Computed properties of KSnAlF6 (P1)

KSnAlF6 was derived from CsSnAlF6 (P1) by replacing Cs by K.

We optimised the atoms and lattice with plane-wave PBEsol in our DFT code. We then ran the hybrid HSE06 (VASP) and the hybrid DD-r2SCANH (our DFT code) on the result. For comparison we relaxed it with r2SCAN (our DFT code).

Computing times, on virtual CPUs of a shared AMD EPYC server
Method | k-points | One run
PBEsol (our DFT code) | 5×5×4 | 41 s on 1 CPU
r2SCAN (our DFT code) | 5×5×4 | 41 s on 1 CPU
DD-r2SCANH (our DFT code) | 3×3×2 | 73 s on 1 CPU
HSE06 (VASP) | 3×3×3 | not given
HSE06+BSE (VASP) | 4×4×4 | not given
One run is the wall time to compute the 9-atom cell from scratch, at fixed geometry with those k-points, plus any analysis of its bands, orbitals and charges, which differs between methods. One run of DD-r2SCANH (our DFT code) leaves out the run for its permittivity. Semilocal runs correct the energies, forces and stresses of HSE06 (VASP) for a coarse k-mesh, and a single run's time leaves them out. The time of a method with +BSE in its name includes its semilocal bands and screening, but not the run whose gap it borrows.

DD-r2SCANH is a dielectric-dependent global hybrid on r2SCAN, whose share of exact exchange is 1/ε∞. By the cell's electronic permittivity in r2SCAN, 1/ε∞ is 41.7%. The HSE06 k-mesh is coarse, which can put its gap about 0.05 eV off. A review of the runs doubts the band gap, mean electronic permittivity and formation energy from r2SCAN (our DFT code), as this method may have relaxed the cell to another structure than the given one.

The crystal is triclinic (P1). Its primitive cell in POSCAR format:
KSnAlF6
1.0
5.4651 0.0297 -0.0305
2.6307 4.8421 -0.0676
-0.0285 -0.0437 5.0107
F Al Sn K
6 1 1 1
Direct
0.0081 0.5199 0.7888
0.1462 0.2506 0.3582
0.1973 0.6944 0.4207
0.4706 0.0408 0.7647
0.5078 0.5017 0.8067
0.6395 0.2333 0.3852
0.3256 0.3621 0.5847
0.6631 0.6535 0.4678
0.9993 0.0088 0.9757

Al has 6 F at 1.77 to 1.87 Å; Sn has 6 F at 2.25 to 2.55 Å.

At 0 K, PBEsol finds no imaginary vibration at the zone centre. The machine-learned potential PET-MAD-S 1.6+D3(BJ) relaxes the crystal into a higher symmetry, or very nearly so.

Property | Method and value
Band gap (eV) | PBEsol gives 4.61, HSE06 gives 5.91, r2SCAN gives 5.24, DD-r2SCANH gives 8.19
Formation energy (eV/atom) | PBEsol gives −2.982, r2SCAN gives −3.208
Volume per atom (Å³) | PBEsol gives 14.69, r2SCAN gives 14.32
Mean static permittivity | PBEsol gives 18.8
Bulk modulus (GPa) | PBEsol gives 21, r2SCAN gives 26
Harmonic-mean electron mass (m_e) | PBEsol gives 0.740
Harmonic-mean hole mass (m_e) | HSE06 gives 1.99
Mean electronic permittivity | PBEsol gives 2.52, r2SCAN gives 2.43
Shear modulus (GPa) | PBEsol gives 14, r2SCAN gives 15

In PBEsol the gap is indirect; the valence edge is mainly Sn s and F p; the conduction edge is mainly Sn p. Excitons were added by the Bethe-Salpeter equation (HSE06+BSE, in VASP), on PBEsol bands moved rigidly to the gap of HSE06. In tests, such excitons' binding energies lay up to 35% above those of published calculations. The ions are held still. In a polar crystal their screening weakens the real binding, at times severalfold if it is well under 1 eV. The equation's k-mesh and limited bands can put its refractive index 5% off, or 10% near the absorption edge. HSE06's gap is often 1 to 3 eV too narrow in a wide-gap crystal, and about 1 eV in a thin film, which puts the excitons too low by as much, and an index up to 15% too high. In HSE06+BSE, the lowest direct exciton's binding energy is 1.39 eV, the lowest bright exciton's energy is 4.75 eV and the mean refractive index at 589 nm is 1.75. The binding energy counts from the smallest direct gap, and that exciton is bright.